Relaxed structures: Si3Ge2Sn

In Si3Ge2Sn, one Sn atom in 4 was replaced by In or Sb. All runs used one cell of 24 atoms, in which the atoms and the lattice relaxed.

In substituting for Sn in Si3Ge2Sn (P3m1), 1 in 4, relaxed in PBEsol (VASP):
{"group": "P3m1", "cell": {"a": 7.975, "c": 10.002}, "sites": [["Ge", "1c", "2/3", "1/3", 0.0128], ["Ge", "1c", "2/3", "1/3", 0.2571], ["Ge", "3d", 0.1617, 0.3235, 0.0205], ["Ge", "3d", 0.1669, 0.3338, 0.2639], ["In", "1a", 0, 0, 0.8956], ["Si", "1a", 0, 0, 0.6415], ["Si", "1b", "1/3", "2/3", 0.3415], ["Si", "1b", "1/3", "2/3", 0.5768], ["Si", "3d", 0.0003, 0.5002, 0.6498], ["Si", "3d", 0.3346, 0.1673, 0.5747], ["Si", "3d", 0.336, 0.168, 0.3392], ["Sn", "3d", 0.006, 0.503, 0.9103]]}

Sb substituting for Sn in Si3Ge2Sn (P3m1), 1 in 4, relaxed in PBEsol (VASP):
{"group": "P3m1", "cell": {"a": 8.041, "c": 9.873}, "sites": [["Ge", "1c", "2/3", "1/3", 0.0207], ["Ge", "1c", "2/3", "1/3", 0.2686], ["Ge", "3d", 0.166, 0.3319, 0.2649], ["Ge", "3d", 0.1712, 0.3424, 0.0163], ["Sb", "1a", 0, 0, 0.9119], ["Si", "1a", 0, 0, 0.6442], ["Si", "1b", "1/3", "2/3", 0.3364], ["Si", "1b", "1/3", "2/3", 0.5751], ["Si", "3d", 0.0003, 0.5001, 0.6435], ["Si", "3d", 0.3318, 0.1659, 0.34], ["Si", "3d", 0.3336, 0.1668, 0.5779], ["Sn", "3d", 0.5033, 0.0066, 0.9051]]}
